Relaxed structures: B4P2AsSb

One point defect at a time was put into B4P2AsSb: P vacancy; B-on-P antisite; As vacancy. The perfect cell has 32 atoms. Its lattice was held, and the atoms relaxed.

B4P2AsSb (P-4m2), relaxed in vdW-DF2 (VASP):
{"group": "P-4m2", "cell": {"a": 3.435, "c": 9.809}, "sites": [["As", "1a", 0, 0, 0], ["B", "2g", 0, 0.5, 0.1269], ["B", "2g", 0, 0.5, 0.6484], ["P", "2f", 0.5, 0.5, 0.2405], ["Sb", "1d", 0, 0, 0.5]]}

A neutral P vacancy in B4P2AsSb (P-4m2), 32-atom cell, relaxed in r2SCAN (our DFT code) (doubtful: the cell, or its vacuum, may be too small for this result):
{"group": "Imm2", "cell": {"a": 6.737, "b": 6.737, "c": 19.204}, "sites": [["As", "8e", 0.2477, 0.2618, 0.7479], ["B", "4c", 0.1252, 0, 0.9459], ["B", "4c", 0.2392, 0.5, 0.681], ["B", "4c", 0.2458, 0.5, 0.927], ["B", "4c", 0.2481, 0.5, 0.1913], ["B", "4d", 0, 0.1323, 0.2927], ["B", "4d", 0, 0.2484, 0.5722], ["B", "4d", 0, 0.2572, 0.8102], ["B", "4d", 0, 0.2601, 0.0797], ["P", "2a", 0, 0, 0.1294], ["P", "2a", 0, 0, 0.3792], ["P", "2a", 0, 0, 0.6314], ["P", "2a", 0, 0, 0.8588], ["P", "2b", 0, 0.5, 0.136], ["P", "2b", 0, 0.5, 0.624], ["P", "2b", 0, 0.5, 0.8696], ["Sb", "8e", 0.2422, 0.2538, 0.0025]]}

A neutral P vacancy in B4P2AsSb (P-4m2), 32-atom cell, relaxed in PBEsol (our DFT code) (doubtful: the cell, or its vacuum, may be too small for this result):
{"group": "Imm2", "cell": {"a": 6.709, "b": 6.709, "c": 19.122}, "sites": [["As", "8e", 0.2474, 0.2618, 0.7477], ["B", "4c", 0.1255, 0, 0.9459], ["B", "4c", 0.2394, 0.5, 0.6807], ["B", "4c", 0.2454, 0.5, 0.9269], ["B", "4c", 0.2489, 0.5, 0.1912], ["B", "4d", 0, 0.1321, 0.2924], ["B", "4d", 0, 0.2475, 0.5725], ["B", "4d", 0, 0.2575, 0.8103], ["B", "4d", 0, 0.2599, 0.0801], ["P", "2a", 0, 0, 0.1296], ["P", "2a", 0, 0, 0.3794], ["P", "2a", 0, 0, 0.6315], ["P", "2a", 0, 0, 0.8583], ["P", "2b", 0, 0.5, 0.1363], ["P", "2b", 0, 0.5, 0.6238], ["P", "2b", 0, 0.5, 0.8695], ["Sb", "8e", 0.2422, 0.2542, 0.0026]]}

A neutral P vacancy in B4P2AsSb (P-4m2), 32-atom cell, relaxed in vdW-DF2 (VASP) (doubtful: the cell, or its vacuum, may be too small for this result):
{"group": "Imm2", "cell": {"a": 6.87, "b": 6.87, "c": 19.619}, "sites": [["As", "8e", 0.2485, 0.2613, 0.7482], ["B", "4c", 0.122, 0, 0.9456], ["B", "4c", 0.2386, 0.5, 0.681], ["B", "4c", 0.2464, 0.5, 0.1905], ["B", "4c", 0.2468, 0.5, 0.9266], ["B", "4d", 0, 0.1293, 0.2932], ["B", "4d", 0, 0.2501, 0.5729], ["B", "4d", 0, 0.2565, 0.8108], ["B", "4d", 0, 0.2604, 0.0795], ["P", "2a", 0, 0, 0.1294], ["P", "2a", 0, 0, 0.3789], ["P", "2a", 0, 0, 0.6313], ["P", "2a", 0, 0, 0.8591], ["P", "2b", 0, 0.5, 0.1353], ["P", "2b", 0, 0.5, 0.6248], ["P", "2b", 0, 0.5, 0.8696], ["Sb", "8e", 0.2431, 0.253, 0.0021]]}

A neutral B-on-P antisite in B4P2AsSb (P-4m2), 32-atom cell, relaxed in r2SCAN (our DFT code):
32
Lattice="0 6.7367 0 -6.7367 0 0 3.3683 3.3683 9.6021" pbc="T T T"
As -6.726 0.026 0.024
As -3.379 0.026 0.024
As -6.726 3.342 0.024
As -3.379 3.342 0.024
B -3.375 5.052 1.188
B 0.007 5.052 1.188
B -3.488 1.684 1.289
B 0.119 1.684 1.289
B -5.052 1.684 2.307
P -1.684 1.684 2.285
P -5.052 5.052 2.297
P -1.684 5.052 2.29
B -5.052 3.245 3.223
B -5.052 6.86 3.223
B -1.684 3.364 3.352
B -1.684 6.741 3.352
Sb -3.404 3.363 4.799
Sb 0.036 3.363 4.799
Sb -3.404 6.742 4.799
Sb 0.036 6.742 4.799
B -3.371 5.052 6.236
B 0.002 5.052 6.236
B -3.37 8.421 6.242
B 0.002 8.421 6.242
P -1.684 5.052 7.3
P 1.684 5.052 7.311
P -1.684 8.421 7.305
P 1.684 8.421 7.32
B -1.684 3.367 8.408
B 1.684 3.374 8.422
B -1.684 6.738 8.408
B 1.684 6.731 8.422

A neutral B-on-P antisite in B4P2AsSb (P-4m2), 32-atom cell, relaxed in PBEsol (our DFT code):
32
Lattice="0 6.7091 0 -6.7091 0 0 3.3546 3.3546 9.5609" pbc="T T T"
As -6.698 0.028 0.026
As -3.365 0.028 0.026
As -6.698 3.326 0.026
As -3.365 3.326 0.026
B -3.361 5.032 1.185
B 0.007 5.032 1.185
B -3.475 1.677 1.289
B 0.12 1.677 1.289
B -5.032 1.677 2.297
P -1.677 1.677 2.272
P -5.032 5.032 2.288
P -1.677 5.032 2.279
B -5.032 3.229 3.202
B -5.032 6.834 3.202
B -1.677 3.35 3.335
B -1.677 6.713 3.335
Sb -3.391 3.349 4.777
Sb 0.037 3.349 4.777
Sb -3.391 6.714 4.777
Sb 0.037 6.714 4.777
B -3.357 5.032 6.212
B 0.003 5.032 6.212
B -3.357 8.386 6.219
B 0.002 8.386 6.219
P -1.677 5.032 7.269
P 1.677 5.032 7.28
P -1.677 8.386 7.275
P 1.677 8.386 7.291
B -1.677 3.354 8.369
B 1.677 3.361 8.384
B -1.677 6.71 8.369
B 1.677 6.703 8.384

A neutral B-on-P antisite in B4P2AsSb (P-4m2), 32-atom cell, relaxed in vdW-DF2 (VASP):
32
Lattice="0 6.8697 0 -6.8697 0 0 3.4348 3.4348 9.8095" pbc="T T T"
As -6.858 0.026 0.024
As -3.446 0.026 0.024
As -6.858 3.409 0.024
As -3.446 3.409 0.024
B -3.443 5.152 1.221
B 0.008 5.152 1.221
B -3.569 1.717 1.327
B 0.134 1.717 1.327
P -1.717 1.717 2.34
P -5.152 5.152 2.337
P -1.717 5.152 2.34
B -5.152 1.717 2.352
B -5.152 3.292 3.273
B -5.152 7.012 3.273
B -1.717 3.429 3.417
B -1.717 6.876 3.417
Sb -3.471 3.428 4.905
Sb 0.036 3.428 4.905
Sb -3.471 6.876 4.905
Sb 0.036 6.876 4.905
B -3.437 5.152 6.382
B 0.002 5.152 6.382
B -3.434 8.587 6.389
B -0.001 8.587 6.389
P -1.717 5.152 7.461
P 1.717 5.152 7.471
P -1.717 8.587 7.466
P 1.717 8.587 7.479
B -1.717 3.431 8.582
B 1.717 3.441 8.596
B -1.717 6.873 8.582
B 1.717 6.863 8.596

A neutral As vacancy in B4P2AsSb (P-4m2), 32-atom cell, spin-polarized, relaxed in r2SCAN (our DFT code):
{"group": "I-4m2", "cell": {"a": 6.737, "c": 19.204}, "sites": [["As", "2a", 0, 0, 0], ["As", "4f", 0, 0.5, 0.003], ["B", "8i", 0, 0.247, 0.8225], ["B", "8i", 0, 0.2474, 0.0632], ["B", "8i", 0, 0.2503, 0.3252], ["B", "8i", 0, 0.2829, 0.5693], ["P", "16j", 0.2482, 0.2495, 0.8801], ["Sb", "2c", 0, 0.5, 0.25], ["Sb", "2d", 0, 0.5, 0.75], ["Sb", "4e", 0, 0, 0.2524]]}

A neutral As vacancy in B4P2AsSb (P-4m2), 32-atom cell, spin-polarized, relaxed in PBEsol (our DFT code):
{"group": "I-4m2", "cell": {"a": 6.709, "c": 19.122}, "sites": [["As", "2b", 0, 0, 0.5], ["As", "4f", 0, 0.5, 0.5035], ["B", "8i", 0, 0.2471, 0.5635], ["B", "8i", 0, 0.2472, 0.3228], ["B", "8i", 0, 0.2506, 0.8255], ["B", "8i", 0, 0.2825, 0.0692], ["P", "16j", 0.2482, 0.2492, 0.3801], ["Sb", "2c", 0, 0.5, 0.25], ["Sb", "2d", 0, 0.5, 0.75], ["Sb", "4e", 0, 0, 0.2476]]}

A neutral As vacancy in B4P2AsSb (P-4m2), 32-atom cell, spin-polarized, relaxed in vdW-DF2 (VASP):
{"group": "I-4m2", "cell": {"a": 6.87, "c": 19.619}, "sites": [["As", "2b", 0, 0, 0.5], ["As", "4f", 0, 0.5, 0.5019], ["B", "8i", 0, 0.2477, 0.3233], ["B", "8i", 0, 0.2483, 0.5633], ["B", "8i", 0, 0.2496, 0.8253], ["B", "8i", 0, 0.2768, 0.069], ["P", "16j", 0.2494, 0.2504, 0.3803], ["Sb", "2c", 0, 0.5, 0.25], ["Sb", "2d", 0, 0.5, 0.75], ["Sb", "4e", 0, 0, 0.2483]]}
